Relaxed structures: ScHfZr2

One point defect at a time was put into ScHfZr2: Sc vacancy; Sc-on-Hf antisite; Zr-on-Hf antisite. The perfect cell has 32 atoms. Its lattice was held, and the atoms relaxed.

ScHfZr2 (P4/mmm), relaxed in r2SCAN (VASP):
{"group": "P4/mmm", "cell": {"a": 4.534, "c": 4.513}, "sites": [["Hf", "1c", 0.5, 0.5, 0], ["Sc", "1a", 0, 0, 0], ["Zr", "2e", 0, 0.5, 0.5]]}

A neutral Sc vacancy in ScHfZr2 (P4/mmm), 32-atom cell, relaxed in r2SCAN (VASP):
{"group": "I4/mmm", "cell": {"a": 9.068, "c": 18.052}, "sites": [["Hf", "8f", 0.25, 0.25, 0.25], ["Hf", "8h", 0.2461, 0.2461, 0.5], ["Sc", "2b", 0, 0, 0.5], ["Sc", "4c", 0, 0.5, 0], ["Sc", "4d", 0, 0.5, 0.25], ["Sc", "4e", 0, 0, 0.2513], ["Zr", "16n", 0, 0.2478, 0.1248], ["Zr", "16n", 0, 0.2548, 0.3763]]}

A neutral Sc vacancy in ScHfZr2 (P4/mmm), 32-atom cell, relaxed in PBEsol (VASP):
{"group": "I4/mmm", "cell": {"a": 8.922, "c": 17.762}, "sites": [["Hf", "8f", 0.25, 0.25, 0.25], ["Hf", "8h", 0.2489, 0.2489, 0.5], ["Sc", "2b", 0, 0, 0.5], ["Sc", "4c", 0, 0.5, 0], ["Sc", "4d", 0, 0.5, 0.25], ["Sc", "4e", 0, 0, 0.2512], ["Zr", "16n", 0, 0.247, 0.1243], ["Zr", "16n", 0, 0.2528, 0.3758]]}

A neutral Sc-on-Hf antisite in ScHfZr2 (P4/mmm), 32-atom cell, relaxed in r2SCAN (VASP):
{"group": "I4/mmm", "cell": {"a": 9.068, "c": 18.052}, "sites": [["Hf", "2a", 0, 0, 0], ["Hf", "4c", 0, 0.5, 0], ["Hf", "4d", 0, 0.5, 0.25], ["Hf", "4e", 0, 0, 0.2489], ["Sc", "2b", 0, 0, 0.5], ["Sc", "8f", 0.25, 0.25, 0.25], ["Sc", "8h", 0.2481, 0.2481, 0], ["Zr", "16n", 0, 0.2511, 0.1247], ["Zr", "16n", 0, 0.2539, 0.3732]]}

A neutral Sc-on-Hf antisite in ScHfZr2 (P4/mmm), 32-atom cell, relaxed in PBEsol (VASP):
{"group": "I4/mmm", "cell": {"a": 8.922, "c": 17.762}, "sites": [["Hf", "2a", 0, 0, 0], ["Hf", "4c", 0, 0.5, 0], ["Hf", "4d", 0, 0.5, 0.25], ["Hf", "4e", 0, 0, 0.2492], ["Sc", "2b", 0, 0, 0.5], ["Sc", "8f", 0.25, 0.25, 0.25], ["Sc", "8h", 0.2484, 0.2484, 0], ["Zr", "16n", 0, 0.2505, 0.1247], ["Zr", "16n", 0, 0.2531, 0.3734]]}

A neutral Zr-on-Hf antisite in ScHfZr2 (P4/mmm), 32-atom cell, relaxed in r2SCAN (VASP):
{"group": "I4/mmm", "cell": {"a": 9.068, "c": 18.052}, "sites": [["Hf", "2a", 0, 0, 0], ["Hf", "4c", 0, 0.5, 0], ["Hf", "4d", 0, 0.5, 0.25], ["Hf", "4e", 0, 0, 0.2506], ["Sc", "8f", 0.25, 0.25, 0.25], ["Sc", "8h", 0.2493, 0.2493, 0], ["Zr", "2b", 0, 0, 0.5], ["Zr", "16n", 0, 0.2504, 0.1251], ["Zr", "16n", 0, 0.2515, 0.3746]]}

A neutral Zr-on-Hf antisite in ScHfZr2 (P4/mmm), 32-atom cell, relaxed in PBEsol (VASP):
{"group": "I4/mmm", "cell": {"a": 8.922, "c": 17.762}, "sites": [["Hf", "2a", 0, 0, 0], ["Hf", "4c", 0, 0.5, 0], ["Hf", "4d", 0, 0.5, 0.25], ["Hf", "4e", 0, 0, 0.2506], ["Sc", "8f", 0.25, 0.25, 0.25], ["Sc", "8h", 0.2495, 0.2495, 0], ["Zr", "2b", 0, 0, 0.5], ["Zr", "16n", 0, 0.2503, 0.1251], ["Zr", "16n", 0, 0.2513, 0.3746]]}
